Relaxed structures: Nb3Al

In Nb3Al, one Nb atom in 24 was replaced by Zr, Ta or W. All runs used one cell of 32 atoms, in which the atoms and the lattice relaxed.

Zr substituting for Nb in Nb3Al (Pm-3n), 1 in 24, relaxed in PBEsol (VASP):
{"group": "I-4m2", "cell": {"a": 10.293, "c": 10.344}, "sites": [["Al", "8i", 0, 0.2509, 0.3767], ["Al", "8i", 0, 0.2524, 0.8733], ["Nb", "2b", 0, 0, 0.5], ["Nb", "2c", 0, 0.5, 0.25], ["Nb", "2d", 0, 0.5, 0.75], ["Nb", "4e", 0, 0, 0.2576], ["Nb", "4f", 0, 0.5, 0.5012], ["Nb", "16j", 0.1235, 0.2521, 0.1283], ["Nb", "16j", 0.1254, 0.2507, 0.6244], ["Zr", "2a", 0, 0, 0]]}

Ta substituting for Nb in Nb3Al (Pm-3n), 1 in 24, relaxed in PBEsol (VASP):
{"group": "I-4m2", "cell": {"a": 10.251, "c": 10.341}, "sites": [["Al", "8i", 0, 0.2493, 0.8742], ["Al", "8i", 0, 0.2507, 0.3754], ["Nb", "2b", 0, 0, 0.5], ["Nb", "2c", 0, 0.5, 0.25], ["Nb", "2d", 0, 0.5, 0.75], ["Nb", "4e", 0, 0, 0.2542], ["Nb", "4f", 0, 0.5, 0.5006], ["Nb", "16j", 0.1225, 0.2488, 0.1248], ["Nb", "16j", 0.1242, 0.2507, 0.6247], ["Ta", "2a", 0, 0, 0]]}
